Relaxed structures from a DFT study of Ni on W's site in WSe2 (P63/mmc)

They can include metastable forms and reference structures, such as a clean host or a free molecule. Learned potentials proposed many of the starting structures, and made any amorphous part.

A periodic cell (NiSe36W17, charge -2), relaxed in r2SCAN+rVV10:
54
Lattice="9.9001 0 0 4.95 8.5737 0 0 0 13.1509" pbc="T T T"
Se 9.877 3.94 1.455
Se 4.967 0.936 1.586
Se 3.317 3.83 1.602
Se 6.555 3.848 1.579
Se 8.252 6.731 1.576
Se 11.566 6.729 1.557
Se 4.964 6.753 1.678
Se 1.59 1.063 1.822
Se 8.336 1.085 1.833
W 8.207 4.791 3.184
W 11.559 4.817 3.19
W 3.412 1.947 3.306
W 6.483 1.985 3.302
W 4.939 4.797 3.274
W 6.707 7.613 3.332
W 9.919 7.596 3.268
W 13.108 7.597 3.326
Ni 9.913 1.248 3.521
Se 9.893 3.518 4.594
Se 3.271 3.861 4.917
Se 6.608 3.884 4.931
Se 8.32 6.592 4.944
Se 4.964 6.695 4.948
Se 1.776 0.9 4.997
Se 4.964 0.915 5.005
Se 8.151 0.936 4.97
Se 11.503 6.6 4.964
Se 3.302 1.919 8.199
Se 6.598 1.92 8.199
Se 9.899 1.923 8.19
Se 4.947 4.777 8.192
Se 8.251 4.77 8.195
Se 11.543 4.771 8.196
Se 6.599 7.628 8.195
Se 9.9 7.631 8.2
Se 13.196 7.631 8.192
W 1.652 0.971 9.855
W 4.956 0.968 9.862
W 8.259 0.971 9.855
W 3.303 3.831 9.86
W 6.603 3.832 9.86
W 9.903 3.829 9.867
W 4.953 6.685 9.858
W 8.255 6.68 9.861
W 11.555 6.679 9.863
Se 3.296 1.916 11.522
Se 6.604 1.916 11.522
Se 9.899 1.915 11.524
Se 4.947 4.779 11.527
Se 8.248 4.772 11.534
Se 11.546 4.772 11.535
Se 6.597 7.634 11.52
Se 9.899 7.628 11.524
Se 13.2 7.635 11.522

A periodic cell (NiSe36W17, charge -2, atomic moments summing to 1.8 μB), relaxed in r2SCAN+rVV10:
54
Lattice="9.9001 0 0 4.95 8.5737 0 0 0 13.1509" pbc="T T T"
Se 4.973 0.936 1.518
Se 9.88 4.001 1.454
Se 3.28 3.792 1.633
Se 6.59 3.82 1.607
Se 8.248 6.774 1.579
Se 11.568 6.769 1.568
Se 4.96 6.704 1.668
Se 1.598 1.041 1.821
Se 8.324 1.069 1.829
W 8.24 4.85 3.181
W 11.524 4.864 3.197
W 3.461 1.855 3.311
W 6.44 1.908 3.311
W 4.941 4.759 3.277
W 6.668 7.585 3.334
W 13.147 7.584 3.328
W 9.913 7.666 3.274
Ni 9.908 1.277 3.505
Se 9.896 3.619 4.639
Se 3.235 3.826 4.887
Se 6.644 3.855 4.901
Se 1.764 0.901 4.987
Se 8.164 0.938 4.968
Se 4.957 6.647 4.961
Se 8.316 6.629 4.954
Se 11.508 6.643 4.965
Se 4.967 0.911 5.081
Se 3.3 1.918 8.194
Se 6.599 1.918 8.195
Se 9.899 1.924 8.19
Se 4.947 4.774 8.189
Se 8.253 4.77 8.191
Se 11.543 4.771 8.191
Se 6.598 7.627 8.193
Se 9.899 7.629 8.197
Se 13.197 7.632 8.19
W 1.653 0.971 9.853
W 4.954 0.969 9.858
W 8.259 0.971 9.854
W 3.303 3.828 9.856
W 6.605 3.83 9.857
W 9.903 3.831 9.865
W 4.952 6.682 9.855
W 8.254 6.679 9.859
W 11.557 6.68 9.858
Se 3.296 1.916 11.52
Se 6.602 1.916 11.52
Se 9.899 1.916 11.523
Se 4.947 4.775 11.523
Se 8.247 4.774 11.531
Se 11.548 4.773 11.53
Se 6.595 7.633 11.517
Se 9.901 7.629 11.52
Se 13.2 7.634 11.519

A periodic cell (NiSe36W17, charge -2, atomic moments summing to 3.5 μB), relaxed in r2SCAN+rVV10:
54
Lattice="9.9001 0 0 4.95 8.5737 0 0 0 13.1509" pbc="T T T"
Se 9.895 4.013 1.443
Se 4.96 0.953 1.586
Se 3.289 3.796 1.618
Se 6.598 3.809 1.612
Se 8.231 6.764 1.583
Se 11.585 6.769 1.58
Se 1.61 1.011 1.739
Se 4.953 6.705 1.655
Se 8.313 1.048 1.756
W 8.263 4.848 3.186
W 11.523 4.85 3.19
W 3.364 1.86 3.297
W 6.532 1.889 3.298
W 4.942 4.768 3.274
W 6.632 7.604 3.33
W 9.907 7.637 3.27
W 13.176 7.612 3.331
Ni 9.911 1.37 3.54
Se 9.893 3.65 4.68
Se 3.245 3.819 4.888
Se 6.643 3.836 4.892
Se 8.295 6.633 4.948
Se 1.766 0.889 5.047
Se 4.962 0.933 4.992
Se 8.153 0.913 5.048
Se 4.953 6.647 4.968
Se 11.521 6.641 4.954
Se 3.3 1.916 8.193
Se 6.599 1.915 8.193
Se 9.9 1.92 8.191
Se 4.948 4.771 8.194
Se 8.252 4.77 8.192
Se 11.545 4.77 8.19
Se 6.599 7.628 8.191
Se 9.898 7.631 8.198
Se 13.198 7.631 8.188
W 1.654 0.964 9.854
W 4.953 0.97 9.86
W 8.254 0.965 9.855
W 3.3 3.823 9.858
W 6.604 3.822 9.859
W 9.903 3.829 9.864
W 4.952 6.684 9.859
W 8.248 6.679 9.86
W 11.558 6.679 9.858
Se 3.295 1.912 11.528
Se 6.604 1.911 11.527
Se 9.901 1.914 11.524
Se 4.949 4.773 11.524
Se 8.246 4.773 11.527
Se 11.552 4.774 11.528
Se 6.596 7.634 11.526
Se 9.9 7.63 11.52
Se 13.2 7.635 11.525

A periodic cell (NiSe36W17), relaxed in r2SCAN+rVV10:
54
Lattice="9.9001 0 0 4.95 8.5737 0 0 0 13.1509" pbc="T T T"
Se 1.805 0.806 1.455
Se 11.532 6.695 1.543
Se 5.013 0.935 1.587
Se 3.277 3.81 1.624
Se 4.94 6.636 1.582
Se 8.339 6.612 1.572
Se 6.649 3.794 1.68
Se 8.39 0.957 1.833
Se 9.948 3.745 1.814
W 3.342 1.87 3.206
W 6.632 7.538 3.159
W 6.56 1.866 3.331
W 4.938 4.76 3.282
W 8.268 4.842 3.343
W 11.606 4.903 3.316
W 13.145 7.47 3.313
W 9.924 7.62 3.277
Ni 9.423 2.205 3.52
Se 1.462 1.048 4.645
Se 3.283 3.758 4.914
Se 5.002 6.681 4.916
Se 4.892 0.94 4.955
Se 8.203 0.888 4.965
Se 6.596 3.82 4.961
Se 9.903 3.953 5.002
Se 8.226 6.756 4.959
Se 11.516 6.707 5.061
Se 3.303 1.897 8.203
Se 6.606 1.897 8.2
Se 9.91 1.897 8.2
Se 4.957 4.755 8.202
Se 8.256 4.759 8.201
Se 11.56 4.756 8.203
Se 6.606 7.618 8.204
Se 9.904 7.619 8.207
Se 13.21 7.614 8.204
W 1.664 0.951 9.869
W 4.962 0.956 9.864
W 8.265 0.953 9.86
W 3.314 3.808 9.864
W 6.615 3.808 9.86
W 9.914 3.808 9.859
W 4.966 6.666 9.863
W 8.261 6.668 9.864
W 11.565 6.668 9.862
Se 3.307 1.899 11.528
Se 6.61 1.898 11.523
Se 9.906 1.899 11.524
Se 4.96 4.753 11.523
Se 8.258 4.752 11.521
Se 11.556 4.755 11.521
Se 6.607 7.612 11.527
Se 9.908 7.616 11.521
Se 13.209 7.616 11.521

A periodic cell (NiSe36W17, atomic moments summing to 1.7 μB), relaxed in r2SCAN+rVV10:
54
Lattice="9.9001 0 0 4.95 8.5737 0 0 0 13.1509" pbc="T T T"
Se 1.756 0.883 1.564
Se 4.963 0.921 1.566
Se 8.178 0.927 1.577
Se 8.314 6.609 1.608
Se 11.506 6.611 1.616
Se 4.957 6.664 1.601
Se 3.253 3.84 1.663
Se 6.626 3.86 1.651
Se 9.884 3.593 1.916
Ni 9.918 1.345 3.035
W 6.668 7.592 3.231
W 13.15 7.604 3.238
W 3.377 1.909 3.257
W 6.517 1.94 3.257
W 4.94 4.777 3.29
W 9.909 7.619 3.297
W 8.223 4.825 3.39
W 11.538 4.82 3.391
Se 8.354 1.071 4.747
Se 1.585 1.025 4.765
Se 4.96 6.726 4.9
Se 4.962 0.943 4.968
Se 3.306 3.809 4.963
Se 6.576 3.822 4.975
Se 8.245 6.757 4.999
Se 11.575 6.756 4.995
Se 9.88 4.009 5.115
Se 3.296 1.913 8.204
Se 6.6 1.913 8.205
Se 9.898 1.913 8.204
Se 4.947 4.775 8.203
Se 8.246 4.772 8.199
Se 11.548 4.772 8.196
Se 6.596 7.633 8.206
Se 9.899 7.632 8.205
Se 13.2 7.633 8.204
W 1.653 0.969 9.867
W 4.955 0.969 9.864
W 8.257 0.969 9.867
W 3.303 3.827 9.862
W 6.604 3.827 9.863
W 9.904 3.827 9.858
W 4.954 6.684 9.866
W 8.254 6.681 9.861
W 11.556 6.681 9.861
Se 3.3 1.917 11.523
Se 6.598 1.917 11.524
Se 9.898 1.919 11.526
Se 4.946 4.772 11.524
Se 8.251 4.769 11.523
Se 11.545 4.77 11.522
Se 6.601 7.628 11.525
Se 9.899 7.627 11.52
Se 13.196 7.629 11.526

A periodic cell (NiSe36W17, atomic moments summing to 3.4 μB), relaxed in r2SCAN+rVV10:
54
Lattice="9.9001 0 0 4.95 8.5737 0 0 0 13.1509" pbc="T T T"
Se 4.964 0.935 1.579
Se 3.282 3.812 1.639
Se 6.606 3.827 1.632
Se 4.957 6.668 1.626
Se 8.272 6.704 1.586
Se 11.543 6.702 1.586
Se 1.644 0.956 1.695
Se 8.29 0.99 1.719
Se 9.884 3.815 1.694
Ni 9.914 1.618 3.301
W 3.369 1.885 3.288
W 6.523 1.915 3.291
W 4.942 4.764 3.287
W 11.552 4.843 3.282
W 8.224 4.851 3.282
W 6.635 7.566 3.289
W 9.906 7.63 3.287
W 13.177 7.569 3.289
Se 9.886 3.786 4.848
Se 1.651 0.947 4.888
Se 8.276 0.983 4.872
Se 3.279 3.813 4.933
Se 6.61 3.83 4.941
Se 4.959 0.932 4.997
Se 4.957 6.664 4.952
Se 8.276 6.695 4.985
Se 11.541 6.694 4.987
Se 3.297 1.91 8.196
Se 6.599 1.909 8.197
Se 9.899 1.911 8.196
Se 4.947 4.766 8.197
Se 8.249 4.766 8.195
Se 11.546 4.766 8.195
Se 6.597 7.625 8.197
Se 9.899 7.625 8.199
Se 13.199 7.625 8.195
W 1.653 0.964 9.856
W 4.955 0.964 9.857
W 8.257 0.964 9.856
W 3.303 3.821 9.857
W 6.605 3.821 9.857
W 9.904 3.821 9.857
W 4.954 6.678 9.857
W 8.254 6.677 9.857
W 11.556 6.677 9.857
Se 3.297 1.909 11.517
Se 6.6 1.909 11.517
Se 9.898 1.91 11.517
Se 4.947 4.767 11.517
Se 8.249 4.766 11.519
Se 11.547 4.766 11.519
Se 6.597 7.626 11.517
Se 9.899 7.625 11.515
Se 13.199 7.627 11.517

A periodic cell (NiSe36W17, charge +2), relaxed in r2SCAN+rVV10:
54
Lattice="9.9001 0 0 4.95 8.5737 0 0 0 13.1509" pbc="T T T"
Se 8.293 6.702 1.51
Se 4.969 0.934 1.575
Se 3.275 3.796 1.639
Se 6.605 3.814 1.613
Se 4.958 6.664 1.609
Se 11.538 6.697 1.572
Se 1.648 0.921 1.732
Se 9.868 3.835 1.716
Se 8.38 1.022 1.794
W 3.385 1.866 3.29
W 6.519 1.936 3.288
Ni 10.075 2.012 3.288
W 4.957 4.765 3.287
W 8.143 4.922 3.283
W 11.557 4.858 3.284
W 6.679 7.446 3.289
W 13.192 7.527 3.286
W 9.896 7.622 3.286
Se 8.378 1.024 4.781
Se 9.873 3.836 4.847
Se 1.647 0.916 4.852
Se 3.274 3.799 4.934
Se 4.968 0.932 5.003
Se 6.607 3.816 4.961
Se 4.955 6.664 4.964
Se 11.54 6.697 4.998
Se 8.298 6.693 5.062
Se 3.305 1.908 8.2
Se 6.613 1.909 8.199
Se 9.908 1.909 8.201
Se 4.955 4.766 8.205
Se 8.258 4.765 8.203
Se 11.56 4.767 8.2
Se 6.607 7.629 8.206
Se 9.912 7.63 8.209
Se 13.208 7.629 8.201
W 1.662 0.965 9.864
W 4.965 0.967 9.861
W 8.265 0.963 9.863
W 3.311 3.818 9.863
W 6.614 3.816 9.863
W 9.915 3.817 9.861
W 4.961 6.68 9.863
W 8.263 6.678 9.863
W 11.569 6.677 9.865
Se 3.308 1.91 11.526
Se 6.611 1.908 11.525
Se 9.908 1.91 11.524
Se 4.955 4.765 11.521
Se 8.261 4.765 11.52
Se 11.556 4.765 11.525
Se 6.606 7.627 11.523
Se 9.914 7.627 11.516
Se 13.209 7.63 11.527

A periodic cell (NiSe36W17, charge -4), relaxed in r2SCAN+rVV10:
54
Lattice="9.9001 0 0 4.95 8.5737 0 0 0 13.1509" pbc="T T T"
Se 4.978 0.923 1.501
Se 6.601 3.829 1.633
Se 9.886 3.844 1.645
Se 4.956 6.665 1.649
Se 8.284 6.686 1.583
Se 11.522 6.699 1.563
Se 1.67 0.958 1.72
Se 8.252 0.986 1.736
Se 3.256 3.792 1.66
Ni 9.908 1.077 3.316
W 3.455 1.836 3.289
W 6.443 1.904 3.293
W 4.935 4.754 3.287
W 8.25 4.837 3.269
W 11.511 4.872 3.276
W 6.696 7.549 3.296
W 13.105 7.538 3.295
W 9.902 7.651 3.286
Se 1.689 0.936 4.881
Se 8.232 0.973 4.869
Se 3.249 3.795 4.909
Se 6.614 3.835 4.927
Se 9.889 3.783 4.865
Se 4.956 6.656 4.941
Se 8.293 6.668 4.985
Se 11.512 6.686 5.007
Se 4.972 0.92 5.075
Se 3.298 1.912 8.193
Se 6.599 1.901 8.191
Se 9.902 1.914 8.204
Se 4.949 4.759 8.188
Se 8.246 4.762 8.182
Se 11.541 4.761 8.18
Se 6.594 7.608 8.193
Se 9.902 7.616 8.199
Se 13.198 7.624 8.193
W 1.665 0.947 9.859
W 4.951 0.964 9.862
W 8.248 0.964 9.864
W 3.296 3.823 9.864
W 6.605 3.809 9.864
W 9.898 3.837 9.867
W 4.951 6.668 9.865
W 8.247 6.663 9.865
W 11.559 6.657 9.864
Se 3.299 1.911 11.533
Se 6.594 1.904 11.541
Se 9.904 1.911 11.523
Se 4.949 4.762 11.541
Se 8.242 4.764 11.546
Se 11.542 4.762 11.547
Se 6.596 7.617 11.534
Se 9.903 7.619 11.53
Se 13.197 7.627 11.532

A periodic cell (NiSe36W17, charge -4, atomic moments summing to 1.7 μB), relaxed in r2SCAN+rVV10:
54
Lattice="9.9001 0 0 4.95 8.5737 0 0 0 13.1509" pbc="T T T"
Se 4.97 0.929 1.527
Se 1.763 0.918 1.573
Se 8.169 0.94 1.595
Se 6.616 3.862 1.645
Se 8.307 6.617 1.624
Se 11.511 6.638 1.594
Se 4.962 6.674 1.619
Se 3.257 3.838 1.668
Se 9.898 3.605 1.918
Ni 9.91 1.217 3.091
W 6.685 7.606 3.249
W 3.436 1.889 3.268
W 6.467 1.938 3.27
W 4.943 4.783 3.294
W 9.917 7.642 3.296
W 13.126 7.585 3.253
W 8.231 4.811 3.37
W 11.533 4.858 3.364
Se 1.614 1.04 4.789
Se 8.3 1.054 4.788
Se 3.293 3.815 4.947
Se 4.963 6.72 4.914
Se 4.971 0.944 5.026
Se 6.574 3.837 4.972
Se 8.252 6.735 4.982
Se 11.562 6.746 5.011
Se 9.888 3.948 5.095
Se 3.287 1.91 8.171
Se 6.611 1.916 8.189
Se 9.902 1.923 8.19
Se 4.946 4.782 8.194
Se 8.249 4.78 8.179
Se 11.553 4.768 8.176
Se 6.601 7.636 8.181
Se 9.9 7.642 8.198
Se 13.195 7.637 8.176
W 8.26 0.949 9.86
W 1.659 0.96 9.86
W 4.942 0.991 9.858
W 3.293 3.807 9.857
W 6.609 3.831 9.858
W 9.903 3.842 9.852
W 4.945 6.704 9.859
W 8.245 6.677 9.856
W 11.566 6.672 9.856
Se 3.29 1.911 11.543
Se 6.61 1.917 11.528
Se 9.902 1.926 11.525
Se 4.945 4.779 11.521
Se 8.251 4.775 11.53
Se 11.549 4.767 11.533
Se 6.607 7.632 11.537
Se 9.901 7.638 11.514
Se 13.191 7.632 11.539

A periodic cell (NiSe36W17, charge -3, atomic moments summing to 0.9 μB), relaxed in r2SCAN+rVV10:
54
Lattice="9.9001 0 0 4.95 8.5737 0 0 0 13.1509" pbc="T T T"
Se 9.884 3.947 1.477
Se 4.976 0.936 1.552
Se 3.29 3.809 1.625
Se 6.571 3.835 1.594
Se 8.254 6.731 1.588
Se 11.563 6.74 1.561
Se 4.961 6.716 1.667
Se 1.607 1.034 1.803
Se 8.321 1.055 1.815
W 8.226 4.804 3.201
W 11.533 4.851 3.211
W 3.434 1.89 3.307
W 6.472 1.948 3.306
W 4.942 4.776 3.279
W 6.69 7.588 3.33
W 9.92 7.629 3.278
W 13.122 7.574 3.325
Ni 9.909 1.209 3.478
Se 9.898 3.607 4.664
Se 3.256 3.834 4.907
Se 6.616 3.863 4.929
Se 1.756 0.904 4.988
Se 4.97 0.918 5.045
Se 8.172 0.937 4.968
Se 8.313 6.609 4.954
Se 11.508 6.628 4.984
Se 4.959 6.665 4.961
Se 3.302 1.916 8.194
Se 6.6 1.913 8.194
Se 9.901 1.919 8.189
Se 4.949 4.771 8.186
Se 8.252 4.765 8.185
Se 11.543 4.766 8.187
Se 6.599 7.621 8.193
Se 9.902 7.626 8.196
Se 13.198 7.63 8.189
W 1.656 0.964 9.855
W 4.953 0.965 9.862
W 8.257 0.968 9.857
W 3.302 3.825 9.859
W 6.604 3.823 9.859
W 9.898 3.828 9.866
W 4.95 6.677 9.858
W 8.253 6.669 9.86
W 11.556 6.672 9.861
Se 3.298 1.914 11.528
Se 6.603 1.911 11.53
Se 9.903 1.913 11.528
Se 4.949 4.772 11.532
Se 8.246 4.769 11.538
Se 11.547 4.769 11.536
Se 6.597 7.628 11.524
Se 9.902 7.625 11.526
Se 13.201 7.632 11.526

A periodic cell (NiSe36W17, charge -3, atomic moments summing to 2.6 μB), relaxed in r2SCAN+rVV10:
54
Lattice="9.9001 0 0 4.95 8.5737 0 0 0 13.1509" pbc="T T T"
Se 9.888 3.997 1.444
Se 4.966 0.941 1.528
Se 3.286 3.793 1.628
Se 6.587 3.82 1.605
Se 8.24 6.768 1.585
Se 11.577 6.766 1.575
Se 4.957 6.714 1.666
Se 1.616 1.039 1.778
Se 8.299 1.067 1.789
W 8.247 4.843 3.179
W 11.528 4.855 3.194
W 3.446 1.849 3.306
W 6.451 1.899 3.304
W 4.944 4.765 3.276
W 6.661 7.611 3.332
W 13.152 7.607 3.332
W 9.913 7.658 3.274
Ni 9.907 1.277 3.515
Se 9.897 3.609 4.644
Se 3.243 3.822 4.888
Se 6.641 3.848 4.896
Se 8.307 6.624 4.946
Se 1.779 0.905 5.026
Se 8.144 0.93 5.017
Se 11.514 6.637 4.961
Se 4.956 6.657 4.961
Se 4.969 0.919 5.061
Se 3.298 1.915 8.188
Se 6.603 1.915 8.19
Se 9.902 1.924 8.193
Se 4.947 4.776 8.196
Se 8.252 4.772 8.191
Se 11.547 4.77 8.186
Se 6.601 7.629 8.183
Se 9.899 7.635 8.197
Se 13.193 7.635 8.18
W 1.657 0.956 9.854
W 4.951 0.977 9.86
W 8.254 0.959 9.854
W 3.297 3.819 9.857
W 6.607 3.822 9.859
W 9.905 3.839 9.866
W 4.948 6.696 9.857
W 8.245 6.681 9.859
W 11.561 6.677 9.857
Se 3.291 1.911 11.533
Se 6.608 1.911 11.53
Se 9.902 1.918 11.523
Se 4.948 4.778 11.522
Se 8.245 4.777 11.529
Se 11.555 4.774 11.531
Se 6.598 7.635 11.531
Se 9.901 7.632 11.519
Se 13.196 7.637 11.53

A periodic cell (NiSe36W17, charge -1, atomic moments summing to 0.9 μB), relaxed in r2SCAN+rVV10:
54
Lattice="9.9001 0 0 4.95 8.5737 0 0 0 13.1509" pbc="T T T"
Se 4.962 0.913 1.533
Se 1.771 0.897 1.572
Se 8.156 0.934 1.594
Se 6.627 3.866 1.649
Se 8.318 6.603 1.618
Se 11.503 6.614 1.612
Se 4.96 6.678 1.611
Se 3.263 3.844 1.658
Se 9.896 3.56 1.948
Ni 9.91 1.306 3.044
W 6.688 7.605 3.232
W 13.13 7.601 3.239
W 3.428 1.915 3.259
W 6.465 1.948 3.26
W 4.944 4.781 3.289
W 9.912 7.627 3.297
W 8.213 4.813 3.395
W 11.553 4.819 3.375
Se 1.594 1.051 4.748
Se 8.329 1.076 4.734
Se 4.963 6.737 4.893
Se 4.962 0.932 5.007
Se 3.31 3.814 4.956
Se 6.568 3.832 4.981
Se 11.566 6.738 4.994
Se 8.249 6.754 4.993
Se 9.877 3.979 5.114
Se 3.297 1.915 8.203
Se 6.6 1.916 8.203
Se 9.898 1.914 8.199
Se 4.947 4.778 8.2
Se 8.248 4.773 8.193
Se 11.548 4.772 8.192
Se 6.595 7.633 8.203
Se 9.9 7.632 8.201
Se 13.2 7.634 8.202
W 1.653 0.97 9.866
W 4.955 0.969 9.864
W 8.257 0.969 9.866
W 3.303 3.829 9.862
W 6.605 3.83 9.863
W 9.904 3.827 9.856
W 4.954 6.685 9.865
W 8.254 6.679 9.86
W 11.557 6.679 9.86
Se 3.299 1.918 11.525
Se 6.599 1.918 11.525
Se 9.899 1.919 11.527
Se 4.947 4.774 11.526
Se 8.252 4.769 11.524
Se 11.544 4.769 11.524
Se 6.601 7.629 11.526
Se 9.9 7.625 11.52
Se 13.196 7.63 11.527

A periodic cell (NiSe36W17, charge -1, atomic moments summing to 2.6 μB), relaxed in r2SCAN+rVV10:
54
Lattice="9.9001 0 0 4.95 8.5737 0 0 0 13.1509" pbc="T T T"
Se 9.889 4.027 1.447
Se 4.966 0.947 1.575
Se 3.284 3.793 1.624
Se 6.6 3.813 1.616
Se 8.239 6.77 1.576
Se 11.577 6.78 1.569
Se 4.955 6.694 1.658
Se 1.574 1.021 1.806
Se 8.349 1.063 1.808
W 8.255 4.857 3.191
W 11.515 4.86 3.184
W 3.387 1.864 3.312
W 6.513 1.905 3.308
W 4.939 4.764 3.278
W 6.641 7.576 3.333
W 9.909 7.644 3.272
W 13.168 7.587 3.329
Ni 9.91 1.321 3.519
Se 9.889 3.638 4.656
Se 3.236 3.825 4.888
Se 6.645 3.848 4.9
Se 1.749 0.888 5.006
Se 4.969 0.922 5.024
Se 8.187 0.925 4.989
Se 4.953 6.636 4.972
Se 8.306 6.638 4.959
Se 11.511 6.639 4.961
Se 3.3 1.917 8.195
Se 6.598 1.917 8.196
Se 9.899 1.922 8.192
Se 4.947 4.771 8.193
Se 8.252 4.77 8.193
Se 11.544 4.771 8.194
Se 6.599 7.627 8.195
Se 9.899 7.629 8.198
Se 13.198 7.63 8.193
W 1.652 0.97 9.853
W 4.955 0.968 9.857
W 8.259 0.97 9.853
W 3.303 3.827 9.856
W 6.605 3.828 9.856
W 9.904 3.829 9.863
W 4.953 6.682 9.855
W 8.254 6.68 9.858
W 11.556 6.681 9.858
Se 3.296 1.914 11.518
Se 6.602 1.914 11.517
Se 9.899 1.915 11.519
Se 4.947 4.773 11.52
Se 8.246 4.773 11.524
Se 11.549 4.773 11.525
Se 6.596 7.633 11.515
Se 9.899 7.63 11.517
Se 13.201 7.633 11.516

A periodic cell (NiSe36W17, charge -1, atomic moments summing to 4.3 μB), relaxed in r2SCAN+rVV10:
54
Lattice="9.9001 0 0 4.95 8.5737 0 0 0 13.1509" pbc="T T T"
Se 4.956 0.945 1.601
Se 3.288 3.805 1.639
Se 6.608 3.815 1.633
Se 4.957 6.669 1.633
Se 8.27 6.686 1.599
Se 11.543 6.685 1.6
Se 1.638 0.943 1.667
Se 8.279 0.965 1.68
Se 9.89 3.82 1.668
W 3.338 1.882 3.287
W 6.548 1.9 3.285
Ni 9.935 1.933 3.288
W 4.945 4.758 3.287
W 8.233 4.823 3.287
W 11.55 4.813 3.288
W 6.636 7.576 3.287
W 9.902 7.625 3.287
W 13.172 7.572 3.287
Se 1.638 0.943 4.905
Se 8.285 0.967 4.886
Se 3.288 3.806 4.937
Se 6.609 3.813 4.939
Se 9.89 3.825 4.91
Se 4.957 6.67 4.942
Se 4.958 0.944 4.972
Se 8.27 6.686 4.975
Se 11.545 6.686 4.974
Se 3.296 1.903 8.194
Se 6.6 1.902 8.193
Se 9.898 1.904 8.194
Se 4.947 4.761 8.197
Se 8.249 4.761 8.194
Se 11.547 4.761 8.193
Se 6.597 7.621 8.194
Se 9.898 7.621 8.198
Se 13.198 7.622 8.193
W 1.654 0.956 9.857
W 4.954 0.96 9.858
W 8.255 0.957 9.857
W 3.302 3.813 9.857
W 6.605 3.812 9.857
W 9.904 3.815 9.857
W 4.953 6.674 9.858
W 8.251 6.672 9.857
W 11.557 6.671 9.857
Se 3.296 1.902 11.522
Se 6.601 1.902 11.522
Se 9.898 1.903 11.52
Se 4.947 4.76 11.518
Se 8.248 4.76 11.52
Se 11.547 4.761 11.52
Se 6.597 7.621 11.521
Se 9.899 7.619 11.516
Se 13.198 7.622 11.521

A periodic cell (NiSe36W17, charge +1, atomic moments summing to 0.9 μB), relaxed in r2SCAN+rVV10:
54
Lattice="9.9001 0 0 4.95 8.5737 0 0 0 13.1509" pbc="T T T"
Se 1.765 0.851 1.536
Se 4.976 0.928 1.581
Se 8.221 0.943 1.583
Se 4.949 6.645 1.597
Se 8.311 6.605 1.609
Se 11.52 6.624 1.628
Se 3.231 3.819 1.672
Se 6.613 3.849 1.652
Se 9.877 3.639 1.886
Ni 9.97 1.405 3.028
W 6.659 7.582 3.229
W 13.179 7.62 3.246
W 3.348 1.877 3.259
W 6.542 1.948 3.266
W 4.928 4.764 3.295
W 9.912 7.624 3.3
W 8.21 4.826 3.401
W 11.498 4.819 3.397
Se 1.602 0.988 4.794
Se 8.389 1.09 4.75
Se 4.955 6.712 4.912
Se 4.963 0.951 4.961
Se 3.277 3.792 4.962
Se 6.565 3.82 4.991
Se 8.236 6.761 5.006
Se 11.585 6.766 4.988
Se 9.867 4.037 5.132
Se 3.296 1.91 8.199
Se 6.6 1.911 8.199
Se 9.899 1.912 8.2
Se 4.946 4.774 8.2
Se 8.244 4.772 8.2
Se 11.549 4.773 8.197
Se 6.596 7.632 8.202
Se 9.899 7.63 8.201
Se 13.2 7.633 8.198
W 1.652 0.966 9.865
W 4.953 0.966 9.86
W 8.255 0.967 9.863
W 3.301 3.824 9.858
W 6.601 3.824 9.86
W 9.903 3.825 9.855
W 4.951 6.683 9.862
W 8.252 6.681 9.859
W 11.555 6.68 9.859
Se 3.3 1.916 11.521
Se 6.597 1.916 11.52
Se 9.898 1.918 11.524
Se 4.945 4.77 11.521
Se 8.25 4.769 11.52
Se 11.544 4.77 11.521
Se 6.599 7.626 11.521
Se 9.9 7.627 11.518
Se 13.195 7.629 11.523

A periodic cell (NiSe36W17, charge +1, atomic moments summing to 2.5 μB), relaxed in r2SCAN+rVV10:
54
Lattice="9.9001 0 0 4.95 8.5737 0 0 0 13.1509" pbc="T T T"
Se 4.954 0.944 1.589
Se 3.308 3.802 1.619
Se 6.64 3.8 1.633
Se 4.964 6.638 1.606
Se 8.279 6.685 1.57
Se 11.531 6.687 1.584
Se 1.601 0.944 1.7
Se 8.309 0.945 1.716
Se 9.909 3.825 1.685
W 3.345 1.899 3.272
W 6.56 1.878 3.288
Ni 9.607 2.094 3.314
W 4.961 4.743 3.282
W 8.257 4.842 3.289
W 11.594 4.817 3.282
W 6.629 7.528 3.269
W 13.191 7.523 3.281
W 9.89 7.634 3.28
Se 1.548 0.974 4.808
Se 8.285 0.936 4.875
Se 3.305 3.798 4.938
Se 6.635 3.804 4.94
Se 9.905 3.845 4.895
Se 4.969 6.641 4.949
Se 4.936 0.944 4.971
Se 8.269 6.7 4.989
Se 11.53 6.69 4.98
Se 3.301 1.899 8.211
Se 6.604 1.898 8.211
Se 9.905 1.899 8.212
Se 4.954 4.756 8.213
Se 8.255 4.758 8.211
Se 11.554 4.757 8.211
Se 6.603 7.618 8.21
Se 9.903 7.618 8.215
Se 13.205 7.616 8.211
W 1.66 0.954 9.872
W 4.959 0.957 9.872
W 8.262 0.955 9.87
W 3.311 3.81 9.871
W 6.613 3.81 9.87
W 9.911 3.811 9.87
W 4.962 6.671 9.871
W 8.259 6.671 9.871
W 11.562 6.669 9.87
Se 3.301 1.9 11.532
Se 6.605 1.9 11.531
Se 9.904 1.901 11.53
Se 4.955 4.757 11.528
Se 8.254 4.758 11.528
Se 11.553 4.758 11.529
Se 6.603 7.618 11.531
Se 9.905 7.617 11.527
Se 13.203 7.617 11.529
